Relaxed structures: In2NiSn

Hydrostatic pressure was applied to In2NiSn. The atoms and the lattice relaxed at each pressure.

In2NiSn (P3m1), at 2 GPa, relaxed in PBE (VASP):
{"group": "P3m1", "cell": {"a": 3.343, "c": 9.074}, "sites": [["In", "1a", 0, 0, 0.7474], ["In", "1b", "1/3", "2/3", 0.4498], ["Ni", "1a", 0, 0, 0.2478], ["Sn", "1b", "1/3", "2/3", 0.055]]}

In2NiSn (P3m1), at 4 GPa, relaxed in PBE (VASP):
{"group": "P3m1", "cell": {"a": 3.3, "c": 9.0}, "sites": [["In", "1a", 0, 0, 0.7474], ["In", "1b", "1/3", "2/3", 0.4523], ["Ni", "1a", 0, 0, 0.2482], ["Sn", "1b", "1/3", "2/3", 0.0522]]}

In2NiSn (P3m1), at 8 GPa, relaxed in PBE (VASP):
{"group": "P3m1", "cell": {"a": 3.233, "c": 8.891}, "sites": [["In", "1a", 0, 0, 0.7473], ["In", "1b", "1/3", "2/3", 0.4556], ["Ni", "1a", 0, 0, 0.2486], ["Sn", "1b", "1/3", "2/3", 0.0486]]}
